Relaxed structures from a DFT study of interstitial Cu in HfO2 (Pca21)

They can include metastable forms and reference structures, such as a clean host or a free molecule. Learned potentials proposed many of the starting structures, and made any amorphous part.

A periodic cell (CuHf32O64, charge -2, atomic moments summing to 0.8 μB), relaxed in r2SCAN:
97
Lattice="10.4923 0 0 5.2462 -10.0601 0 5.2462 0 -10.1175" pbc="T T T"
Hf 15.862 -8.854 -10.101
Hf 13.264 -6.186 -10.067
Hf 15.954 -3.865 -10.086
Hf 8.031 -1.179 -10.102
Hf 13.262 -1.111 -10.054
Hf 10.755 -3.883 -10.041
O 17.192 -5.219 -8.866
O 9.279 -4.847 -8.863
O 14.496 -9.876 -8.838
O 19.743 -9.833 -8.845
O 11.784 -5.463 -8.765
O 14.639 -5.016 -8.836
O 6.629 -0.226 -8.845
O 11.839 -0.22 -8.826
O 11.151 -7.985 -8.254
O 16.452 -7.922 -8.298
O 13.819 -7.276 -8.283
O 8.551 -7.215 -8.281
O 5.908 -2.884 -8.277
O 8.532 -2.156 -8.27
O 11.112 -2.918 -8.193
O 13.762 -1.995 -8.046
Hf 12.922 -3.852 -7.653
Hf 12.912 -8.915 -7.568
Hf 18.189 -8.931 -7.573
Hf 10.298 -6.247 -7.566
Hf 7.72 -3.876 -7.597
Hf 5.058 -1.165 -7.556
Hf 10.298 -1.171 -7.568
Hf 15.589 -6.28 -7.549
O 6.481 -5.258 -6.367
O 14.316 -4.867 -6.36
O 14.323 -9.882 -6.311
O 9.097 -9.842 -6.272
O 11.699 -5.221 -6.299
O 9.083 -4.865 -6.336
O 6.458 -0.216 -6.277
O 11.702 -0.201 -6.304
O 7.154 -7.903 -5.785
O 12.411 -7.905 -5.758
O 7.183 -2.895 -5.805
O 4.564 -2.171 -5.755
O 9.793 -2.177 -5.781
O 9.8 -7.232 -5.73
O 15.032 -7.221 -5.736
O 12.422 -2.864 -5.71
Hf 5.388 -3.903 -5.159
Hf 8.061 -6.242 -5.076
Hf 13.266 -6.201 -5.069
Hf 10.688 -3.846 -5.058
Hf 8.044 -1.198 -5.056
Hf 10.669 -8.924 -4.994
Hf 15.92 -8.912 -5.025
Hf 13.338 -1.201 -5.016
O 6.624 -5.28 -3.867
O 14.546 -9.887 -3.786
O 11.9 -5.23 -3.788
O 9.275 -4.873 -3.83
O 14.518 -4.854 -3.831
O 11.944 -0.195 -3.784
O 9.347 -9.924 -3.735
O 6.721 -0.209 -3.742
O 5.919 -2.896 -3.466
O 8.569 -7.228 -3.259
O 8.638 -2.236 -3.345
O 5.951 -7.913 -3.229
O 11.201 -7.874 -3.232
O 13.807 -7.203 -3.242
O 11.215 -2.871 -3.229
O 3.365 -2.191 -3.178
Hf 7.625 -3.864 -2.699
Hf 7.726 -8.915 -2.499
Hf 12.941 -8.872 -2.49
Hf 5.061 -6.213 -2.545
Hf 10.308 -6.197 -2.526
Hf 12.953 -3.874 -2.524
Hf 10.318 -1.192 -2.514
Hf 5.199 -1.318 -2.392
O 14.338 -9.852 -1.269
O 6.453 -5.216 -1.333
O 11.707 -5.235 -1.267
O 3.835 -4.866 -1.295
O 9.089 -4.767 -1.307
O 6.896 -2.462 -1.302
O 1.224 -0.199 -1.266
O 9.071 -9.898 -1.23
O 6.404 -0.039 -1.239
O 7.149 -7.897 -0.708
O 12.402 -7.851 -0.688
O 4.55 -7.206 -0.713
O 9.759 -7.19 -0.747
O 1.926 -2.873 -0.708
O 9.836 -2.109 -0.713
O 4.518 -2.195 -0.606
Hf 5.425 -8.893 -0.001
Hf 13.305 -6.19 0
Cu 8.07 -3.554 -0.037
